Computed properties of Co3AgRu3 (I4mm)

This crystal was built from Co3AgCu3 (I4mm; itself made from Cu by substitution) by replacing Cu by Ru.

How was it computed?
VASP relaxed the cell in PBEsol, with PBE PAW potentials (Co, Ru_pv, Ag), a 500 eV cutoff, Gaussian smearing of 0.1 eV. That geometry also served for r2SCAN (VASP). A copy was also relaxed with the machine-learned potential PET-OMat-S.

Computing times, on virtual CPUs of a shared AMD EPYC server
Method | k-points | One run
PBEsol (VASP) | 13×13×13 | not given
r2SCAN (VASP) | 13×13×13 | not given
PET-OMat-S | n/a | under 1 s on 1 CPU
PBEsol+DMFT (w2dynamics) | 14×14×14 | 21 min on 16 CPUs
One run is the wall time to compute the 7-atom cell from scratch, at fixed geometry with those k-points, plus any analysis of its bands, orbitals and charges, which differs between methods. DMFT's k-points and times are for primitive cells, which can have fewer atoms, and one run covers its bands and all the iterations of its loop.

The density of states is a broadened average over interpolated bands, and can be 20% or more from the value at the Fermi level itself. The spins were started parallel, and another order may lie lower.

Where are the atoms?
The crystal is tetragonal (I4mm). Its primitive cell in extended XYZ format, in Å:
7
Lattice="0 -2.6241 0 -2.6241 0 0 1.312 -1.312 -12.7956" pbc="T T T"
Co -1.312 -1.312 -12.55
Co -1.312 -1.312 -9.39
Co 0 -2.624 -10.918
Ru -1.312 -1.312 -1.401
Ru -1.312 -1.312 -5.777
Ru 0 -2.624 -7.562
Ag 0 -2.624 -3.584

What is known of its stability?
At 0 K, PET-OMat-S finds no imaginary vibration at the zone centre. In PBEsol it is unstable against its elements.

What does the calculation predict?
Formation energy (eV/atom): PBEsol gives 0.263, PET-OMat-S gives 0.262
Spin moment per atom (μB): PBEsol gives 0.57, r2SCAN gives 0.90
Volume per atom (Å³): PBEsol gives 12.59, PET-OMat-S gives 13.18
Bulk modulus (GPa): PET-OMat-S gives 182
Density of states at E_F (states/eV per atom): PBEsol gives 1.22, r2SCAN gives 1.08

It has no band gap in PBEsol, and the states at the Fermi level are mainly Co d and Ru d. In Quantum ESPRESSO, PBEsol gives a spin moment per atom of 0.63 μB. Dynamical mean-field theory (PBEsol+DMFT in w2dynamics; U = 7.3 eV and J = 0.88 eV on Co d; U = 4.7 eV and J = 0.62 eV on Ru d) describes the paramagnet at 600 K. Such results depend on U and J. The paramagnet is a metal whose quasiparticles are damped, so its mass enhancement is rough. It has a mass enhancement of 2.1 and unscreened d moments of up to 1.0 μB.